Computed properties of Ti3SnSe8 (P-3m1)

This crystal was derived from SnSe2 (P-3m1) by replacing 75% of the Sn by Ti in an ordered pattern.

Method
GPAW relaxed the cell in PBE+D3(BJ), with GPAW's PBE PAW data sets, plane waves to 550 eV, Gaussian smearing of 0.1 eV, D3(BJ) dispersion.

Computing times, on virtual CPUs of a shared server
Method | k-points | One run
PBE+D3(BJ) (GPAW) | 5×5×5 | 2.4 min on 2 CPUs
One run is the wall time to compute the 12-atom cell from scratch, at fixed geometry with those k-points, plus any analysis of its bands, orbitals and charges, which differs between methods.

The density of states is a broadened average over interpolated bands, and can be 20% or more from the value at the Fermi level itself.

Structure
The crystal is trigonal, P-3m1 (No. 164), with a = 7.241 Å, c = 5.835 Å. Its sites are Se 6i (0.1756, 0.3513, 0.265), 2d (2/3, 1/3, 0.258); Ti 3e (0, 1/2, 0); Sn 1a (0, 0, 0).

Properties
Formation energy (eV/atom): PBE+D3(BJ) gives −0.876
Volume per atom (Å³): PBE+D3(BJ) gives 22.08
Density of states within 0.4 eV of E_F (states/eV per atom): PBE+D3(BJ) gives 0.34

It has no band gap in PBE+D3(BJ), and the states at the Fermi level are mainly Se p and Ti d.